Relaxed structures: Mg9In2Sn

One point defect at a time was put into Mg9In2Sn: Mg vacancy (site 4 of 4); In vacancy; In interstitial. The perfect cell has 24 atoms. Its lattice was held, and the atoms relaxed.

Mg9In2Sn (P4/mmm), relaxed in LDA (our DFT code):
{"group": "P4/mmm", "cell": {"a": 4.417, "c": 13.038}, "sites": [["In", "2h", 0.5, 0.5, 0.3341], ["Mg", "1a", 0, 0, 0], ["Mg", "2e", 0, 0.5, 0.5], ["Mg", "2g", 0, 0, 0.3341], ["Mg", "4i", 0, 0.5, 0.1682], ["Sn", "1c", 0.5, 0.5, 0]]}

Mg9In2Sn (P4/mmm), relaxed in GAM (VASP):
{"group": "P4/mmm", "cell": {"a": 4.503, "c": 13.343}, "sites": [["In", "2h", 0.5, 0.5, 0.3334], ["Mg", "1a", 0, 0, 0], ["Mg", "2e", 0, 0.5, 0.5], ["Mg", "2g", 0, 0, 0.3338], ["Mg", "4i", 0, 0.5, 0.1673], ["Sn", "1c", 0.5, 0.5, 0]]}

A neutral Mg vacancy (site 4 of 4) in Mg9In2Sn (P4/mmm), 24-atom cell, relaxed in r2SCAN (our DFT code):
23
Lattice="-4.4889 4.4889 0 -4.4889 -4.4889 0 0 -4.4889 13.2304" pbc="T T T"
Mg -4.489 -4.368 0.073
Mg -4.489 -0.12 0.073
Mg -6.733 0 2.198
Mg -2.244 0 2.198
Mg -4.489 2.244 2.191
Mg -4.489 -4.404 4.344
Mg -4.489 -0.085 4.344
In -6.754 -2.244 4.407
In -2.224 -2.244 4.407
Mg -4.489 -2.244 6.602
Mg -6.733 0 6.598
Mg -2.244 0 6.598
Mg -4.489 2.244 6.581
Mg -4.489 -4.474 8.825
In -6.735 -2.244 8.811
In -2.243 -2.244 8.811
Mg -4.489 -0.015 8.825
Mg -4.489 -6.733 11.013
Mg -6.733 -4.489 11.045
Mg -2.244 -4.489 11.045
Mg -4.489 -2.244 11.11
Sn -6.718 -2.244 13.222
Sn -2.26 -2.244 13.222

A neutral Mg vacancy (site 4 of 4) in Mg9In2Sn (P4/mmm), 24-atom cell, relaxed in PBEsol (VASP):
23
Lattice="-4.4762 4.4762 0 -4.4762 -4.4762 0 0 -4.4762 13.2025" pbc="T T T"
Mg -4.476 -4.354 0.079
Mg -4.476 -0.122 0.079
Mg -6.714 0 2.192
Mg -2.238 0 2.192
Mg -4.476 2.238 2.183
Mg -4.476 -4.388 4.327
Mg -4.476 -0.088 4.327
In -6.73 -2.238 4.388
In -2.222 -2.238 4.388
Mg -4.476 -2.238 6.592
Mg -6.714 0 6.582
Mg -2.238 0 6.582
Mg -4.476 2.238 6.563
Mg -4.476 -4.463 8.81
In -6.717 -2.238 8.794
In -2.236 -2.238 8.794
Mg -4.476 -0.013 8.81
Mg -4.476 -6.714 10.992
Mg -6.714 -4.476 11.026
Mg -2.238 -4.476 11.026
Mg -4.476 -2.238 11.087
Sn -6.699 -2.238 13.201
Sn -2.253 -2.238 13.201

A neutral Mg vacancy (site 4 of 4) in Mg9In2Sn (P4/mmm), 24-atom cell, relaxed in LDA (our DFT code):
23
Lattice="-4.4165 4.4165 0 -4.4165 -4.4165 0 0 -4.4165 13.0376" pbc="T T T"
Mg -4.417 -4.295 0.079
Mg -4.417 -0.121 0.079
Mg -6.625 0 2.168
Mg -2.208 0 2.168
Mg -4.417 2.208 2.163
Mg -4.417 -4.319 4.27
In -6.647 -2.208 4.34
In -2.186 -2.208 4.34
Mg -4.417 -0.098 4.27
Mg -4.417 -2.208 6.511
Mg -6.625 0 6.5
Mg -2.208 0 6.5
Mg -4.417 2.208 6.48
Mg -4.417 -4.404 8.698
In -6.628 -2.208 8.683
In -2.205 -2.208 8.683
Mg -4.417 -0.013 8.698
Mg -4.417 -6.625 10.852
Mg -6.625 -4.417 10.883
Mg -2.208 -4.417 10.883
Mg -4.417 -2.208 10.942
Sn -6.608 -2.208 13.034
Sn -2.225 -2.208 13.034

A neutral Mg vacancy (site 4 of 4) in Mg9In2Sn (P4/mmm), 24-atom cell, relaxed in GAM (VASP):
23
Lattice="-4.5031 4.5031 0 -4.5031 -4.5031 0 0 -4.5031 13.3431" pbc="T T T"
Mg -4.503 0.048 0.033
Mg -4.503 4.455 0.033
Sn -6.658 -2.252 0.068
Sn -2.348 -2.252 0.068
Mg -6.755 0 2.221
Mg -2.252 0 2.221
Mg -4.503 2.252 2.223
Mg -4.503 -4.549 4.414
In -6.642 -2.252 4.365
In -2.365 -2.252 4.365
Mg -4.503 0.046 4.414
Mg -6.755 0 6.643
Mg -2.252 0 6.643
Mg -4.503 2.252 6.62
Mg -4.503 -2.252 6.668
Mg -4.503 -4.498 8.898
In -6.757 -2.252 8.898
In -2.249 -2.252 8.898
Mg -4.503 -0.005 8.898
Mg -4.503 -6.755 11.116
Mg -6.755 -4.503 11.149
Mg -2.252 -4.503 11.149
Mg -4.503 -2.252 11.185

A neutral In vacancy in Mg9In2Sn (P4/mmm), 24-atom cell, relaxed in r2SCAN (our DFT code):
{"group": "I4mm", "cell": {"a": 6.348, "c": 26.461}, "sites": [["In", "2a", 0, 0, 0.3311], ["In", "2a", 0, 0, 0.6671], ["In", "2a", 0, 0, 0.833], ["Mg", "4b", 0, 0.5, 0.1668], ["Mg", "4b", 0, 0.5, 0.3333], ["Mg", "4b", 0, 0.5, 0.4995], ["Mg", "8c", 0.2497, 0.2497, 0.0841], ["Mg", "8c", 0.2499, 0.2499, 0.9157], ["Mg", "8c", 0.2499, 0.2499, 0.2502], ["Sn", "2a", 0, 0, 0.0016], ["Sn", "2a", 0, 0, 0.5009]]}

A neutral In vacancy in Mg9In2Sn (P4/mmm), 24-atom cell, relaxed in PBEsol (VASP):
{"group": "I4mm", "cell": {"a": 6.33, "c": 26.405}, "sites": [["In", "2a", 0, 0, 0.3314], ["In", "2a", 0, 0, 0.667], ["In", "2a", 0, 0, 0.8329], ["Mg", "4b", 0, 0.5, 0.1667], ["Mg", "4b", 0, 0.5, 0.3334], ["Mg", "4b", 0, 0.5, 0.4996], ["Mg", "8c", 0.2489, 0.2489, 0.0842], ["Mg", "8c", 0.2491, 0.2491, 0.2498], ["Mg", "8c", 0.2499, 0.2499, 0.916], ["Sn", "2a", 0, 0, 0.0013], ["Sn", "2a", 0, 0, 0.501]]}

A neutral In vacancy in Mg9In2Sn (P4/mmm), 24-atom cell, relaxed in LDA (our DFT code):
{"group": "I4mm", "cell": {"a": 6.246, "c": 26.075}, "sites": [["In", "2a", 0, 0, 0.3313], ["In", "2a", 0, 0, 0.6671], ["In", "2a", 0, 0, 0.8329], ["Mg", "4b", 0, 0.5, 0.1668], ["Mg", "4b", 0, 0.5, 0.3334], ["Mg", "4b", 0, 0.5, 0.4995], ["Mg", "8c", 0.249, 0.249, 0.0843], ["Mg", "8c", 0.2494, 0.2494, 0.25], ["Mg", "8c", 0.2499, 0.2499, 0.9158], ["Sn", "2a", 0, 0, 0.0013], ["Sn", "2a", 0, 0, 0.5009]]}

A neutral In vacancy in Mg9In2Sn (P4/mmm), 24-atom cell, relaxed in GAM (VASP):
{"group": "I4mm", "cell": {"a": 6.368, "c": 26.686}, "sites": [["In", "2a", 0, 0, 0.3333], ["In", "2a", 0, 0, 0.6664], ["In", "2a", 0, 0, 0.8313], ["Mg", "4b", 0, 0.5, 0.0013], ["Mg", "4b", 0, 0.5, 0.1665], ["Mg", "4b", 0, 0.5, 0.3321], ["Mg", "8c", 0.2437, 0.2437, 0.0865], ["Mg", "8c", 0.2438, 0.2438, 0.2468], ["Mg", "8c", 0.2496, 0.2496, 0.4167], ["Sn", "2a", 0, 0, 0.5027], ["Sn", "2a", 0, 0, 0.9998]]}

A neutral In interstitial in Mg9In2Sn (P4/mmm), 24-atom cell, relaxed in r2SCAN (our DFT code):
{"group": "I4mm", "cell": {"a": 6.348, "c": 26.461}, "sites": [["In", "2a", 0, 0, 0.6026], ["In", "4b", 0, 0.5, 0.1607], ["In", "4b", 0, 0.5, 0.3288], ["Mg", "2a", 0, 0, 0.1608], ["Mg", "2a", 0, 0, 0.3321], ["Mg", "2a", 0, 0, 0.4905], ["Mg", "2a", 0, 0, 0.6989], ["Mg", "2a", 0, 0, 0.8254], ["Mg", "2a", 0, 0, 0.9834], ["Mg", "8c", 0.2234, 0.2234, 0.0682], ["Mg", "8c", 0.2327, 0.2327, 0.2509], ["Mg", "8c", 0.2495, 0.2495, 0.4076], ["Sn", "4b", 0, 0.5, 0.488]]}

A neutral In interstitial in Mg9In2Sn (P4/mmm), 24-atom cell, relaxed in PBEsol (VASP):
{"group": "I4mm", "cell": {"a": 6.33, "c": 26.405}, "sites": [["In", "2a", 0, 0, 0.6033], ["In", "4b", 0, 0.5, 0.1604], ["In", "4b", 0, 0.5, 0.3289], ["Mg", "2a", 0, 0, 0.1606], ["Mg", "2a", 0, 0, 0.3324], ["Mg", "2a", 0, 0, 0.4906], ["Mg", "2a", 0, 0, 0.6996], ["Mg", "2a", 0, 0, 0.8252], ["Mg", "2a", 0, 0, 0.9832], ["Mg", "8c", 0.2234, 0.2234, 0.0681], ["Mg", "8c", 0.232, 0.232, 0.2509], ["Mg", "8c", 0.2497, 0.2497, 0.4077], ["Sn", "4b", 0, 0.5, 0.488]]}

A neutral In interstitial in Mg9In2Sn (P4/mmm), 24-atom cell, relaxed in LDA (our DFT code):
{"group": "I4mm", "cell": {"a": 6.246, "c": 26.075}, "sites": [["In", "2a", 0, 0, 0.6031], ["In", "4b", 0, 0.5, 0.1605], ["In", "4b", 0, 0.5, 0.3289], ["Mg", "2a", 0, 0, 0.1607], ["Mg", "2a", 0, 0, 0.3322], ["Mg", "2a", 0, 0, 0.4906], ["Mg", "2a", 0, 0, 0.6995], ["Mg", "2a", 0, 0, 0.8251], ["Mg", "2a", 0, 0, 0.9832], ["Mg", "8c", 0.2229, 0.2229, 0.0683], ["Mg", "8c", 0.2321, 0.2321, 0.2508], ["Mg", "8c", 0.2497, 0.2497, 0.4075], ["Sn", "4b", 0, 0.5, 0.488]]}

A neutral In interstitial in Mg9In2Sn (P4/mmm), 24-atom cell, relaxed in GAM (VASP):
{"group": "I4mm", "cell": {"a": 6.368, "c": 26.686}, "sites": [["In", "2a", 0, 0, 0.6124], ["In", "4b", 0, 0.5, 0.1594], ["In", "4b", 0, 0.5, 0.3282], ["Mg", "2a", 0, 0, 0.1582], ["Mg", "2a", 0, 0, 0.3325], ["Mg", "2a", 0, 0, 0.4918], ["Mg", "2a", 0, 0, 0.7099], ["Mg", "2a", 0, 0, 0.8247], ["Mg", "2a", 0, 0, 0.9824], ["Mg", "8c", 0.2244, 0.2244, 0.0667], ["Mg", "8c", 0.2256, 0.2256, 0.2495], ["Mg", "8c", 0.2497, 0.2497, 0.4073], ["Sn", "4b", 0, 0.5, 0.4875]]}
